Relaxed structures: LiLuF4

The crystal structure of LiLuF4 was changed from I41/a to C2/c or P2/c. The composition was held, and the atoms and the lattice relaxed within each structure's symmetry.

LiLuF4 (I41/a), started as I41/a, relaxed in PBEsol (VASP):
{"group": "I4_1/a", "origin": 2, "cell": {"a": 5.123, "c": 10.497}, "sites": [["F", "16f", 0.1672, 0.4667, 0.2939], ["Li", "4b", 0, 0.25, 0.625], ["Lu", "4a", 0, 0.25, 0.125]]}
